Relaxed structures: ZrNbCo4

One point defect at a time was put into ZrNbCo4: Co vacancy; Zr-on-Co antisite; Nb vacancy. The perfect cell has 24 atoms. Its lattice was held, and the atoms relaxed.

ZrNbCo4 (F-43m), spin-polarized, relaxed in r2SCAN:
{"group": "F-43m", "cell": {"a": 6.859}, "sites": [["Co", "16e", 0.1247, 0.1247, 0.6247], ["Nb", "4c", 0.25, 0.25, 0.25], ["Zr", "4a", 0, 0, 0]]}

A neutral Co vacancy in ZrNbCo4 (F-43m), 24-atom cell, spin-polarized, relaxed in r2SCAN:
{"group": "R3m", "cell": {"a": 9.7, "c": 11.879}, "sites": [["Co", "9b", 0.0101, 0.5051, 0.3751], ["Co", "9b", 0.0813, 0.1627, 0.5386], ["Co", "9b", 0.1646, 0.0823, 0.205], ["Co", "18c", 0.0002, 0.2524, 0.8768], ["Nb", "3a", 0, 0, 0.7362], ["Nb", "9b", 0.0186, 0.5093, 0.7576], ["Zr", "3a", 0, 0, 0.9852], ["Zr", "9b", 0.0202, 0.5101, 0.0047]]}

A neutral Co vacancy in ZrNbCo4 (F-43m), 24-atom cell, spin-polarized, relaxed in PBEsol:
{"group": "R3m", "cell": {"a": 9.513, "c": 11.65}, "sites": [["Co", "9b", 0.0129, 0.5064, 0.3751], ["Co", "9b", 0.0819, 0.1638, 0.5377], ["Co", "9b", 0.1654, 0.0827, 0.2018], ["Co", "18c", 0.0006, 0.2526, 0.8793], ["Nb", "3a", 0, 0, 0.7381], ["Nb", "9b", 0.0127, 0.5063, 0.7555], ["Zr", "3a", 0, 0, 0.9884], ["Zr", "9b", 0.0149, 0.5075, 0.0044]]}

A neutral Zr-on-Co antisite in ZrNbCo4 (F-43m), 24-atom cell, spin-polarized, relaxed in r2SCAN:
{"group": "R3m", "cell": {"a": 9.7, "c": 11.879}, "sites": [["Co", "9b", 0.0873, 0.1745, 0.5484], ["Co", "9b", 0.1673, 0.3346, 0.7091], ["Co", "9b", 0.1735, 0.0868, 0.204], ["Co", "18c", 0.0005, 0.2493, 0.8744], ["Nb", "3a", 0, 0, 0.7564], ["Nb", "9b", 0.0128, 0.5064, 0.747], ["Zr", "3a", 0, 0, 0.0002], ["Zr", "3a", 0, 0, 0.3782], ["Zr", "9b", 0.1731, 0.3463, 0.3311]]}

A neutral Zr-on-Co antisite in ZrNbCo4 (F-43m), 24-atom cell, spin-polarized, relaxed in PBEsol:
{"group": "R3m", "cell": {"a": 9.513, "c": 11.65}, "sites": [["Co", "9b", 0.086, 0.172, 0.547], ["Co", "9b", 0.1673, 0.3347, 0.7086], ["Co", "9b", 0.1712, 0.0856, 0.2045], ["Co", "18c", 0, 0.2493, 0.8751], ["Nb", "3a", 0, 0, 0.7526], ["Nb", "9b", 0.017, 0.5085, 0.7488], ["Zr", "3a", 0, 0, 0.3771], ["Zr", "3a", 0, 0, 0.996], ["Zr", "9b", 0.1732, 0.3464, 0.3323]]}

A neutral Nb vacancy in ZrNbCo4 (F-43m), 24-atom cell, spin-polarized, relaxed in r2SCAN:
{"group": "P-43m", "cell": {"a": 6.859}, "sites": [["Co", "4e", 0.1217, 0.1217, 0.8783], ["Co", "12i", 0.1076, 0.3636, 0.6364], ["Nb", "3d", 0, 0, 0.5], ["Zr", "4e", 0.294, 0.294, 0.294]]}

A neutral Nb vacancy in ZrNbCo4 (F-43m), 24-atom cell, spin-polarized, relaxed in PBEsol:
{"group": "P-43m", "cell": {"a": 6.726}, "sites": [["Co", "4e", 0.1218, 0.1218, 0.8782], ["Co", "12i", 0.1136, 0.3664, 0.6336], ["Nb", "3d", 0, 0, 0.5], ["Zr", "4e", 0.2826, 0.2826, 0.2826]]}
